Crystal record: Fe3Co4Si (I4/mmm)

This crystal was built from Mn3Co4Si (I4/mmm) by replacing Mn by Fe.

Method
VASP relaxed the cell in PBEsol, with PBE PAW potentials (Si, Fe, Co), a 500 eV cutoff, Gaussian smearing of 0.1 eV. A copy was also relaxed with the machine-learned potential PET-OMat-S.

Computing times, on virtual CPUs of a shared Intel Xeon server
Method | k-points | One run
PBEsol (VASP) | 10×10×10 | not given
PET-OMat-S | n/a | under 1 s on 1 CPU
PBEsol+DMFT (w2dynamics) | 12×12×12 | 16 min on 8 CPUs
One run is the wall time to compute the 8-atom cell from scratch, at fixed geometry with those k-points, plus any analysis of its bands, orbitals and charges, which differs between methods. DMFT's k-points and times are for primitive cells, which can have fewer atoms, and one run covers its bands and all the iterations of its loop.

The anisotropy is the energy with the spins across an axis, as a mean over such directions, less that with them along it. Here that axis is the crystal's main axis of symmetry. It is the spin-orbit part alone, with no dipolar or shape energy, for a perfectly ordered crystal at 0 K, from the magnetic force theorem on a finer k-mesh than the one listed (in the first method, 17×17×17). In tests on 17 metals, PBEsol gave the measured sign for 16, but came within a factor of two for only 10. Bulk Fe3Co4Si was computed with parallel spins. At its relaxed geometry under PBEsol, one antiparallel start ends about 80 meV per magnetic atom higher, and no other order was tried.

Structure
Tetragonal, I4/mmm (No. 139), with a = 3.894 Å, c = 11.360 Å
Si 2b (0, 0, 1/2)
Fe 2a (0, 0, 0), 4e (0, 0, 0.2510)
Co 8g (0, 1/2, 0.1215)

Properties
Formation energy (eV/atom): PBEsol gives −0.214, PET-OMat-S gives −0.210
Spin moment per atom (μB): PBEsol gives 1.70
Volume per atom (Å³): PBEsol gives 10.77, PET-OMat-S gives 11.30
Magnetocrystalline anisotropy (positive for an easy axis), in meV/atom: PBEsol gives −0.018
Magnetocrystalline anisotropy per volume (positive for an easy axis), in MJ/m³: PBEsol gives −0.27

It has no band gap in PBEsol, and the states at the Fermi level are mainly Fe d and Co d. Dynamical mean-field theory (PBEsol+DMFT in w2dynamics; U = 7.3 eV and J = 0.88 eV on Co d; U = 6.6 eV and J = 0.82 eV on Fe d) describes the paramagnet at 600 K. Such results depend on U and J. The paramagnet is a bad metal, in which d electrons of Fe scatter too strongly to form quasiparticles, so it has no mass enhancement. It has unscreened d moments of up to 2.4 μB.

Stability
At 0 K, PET-OMat-S finds no imaginary vibration in a supercell of 64 atoms.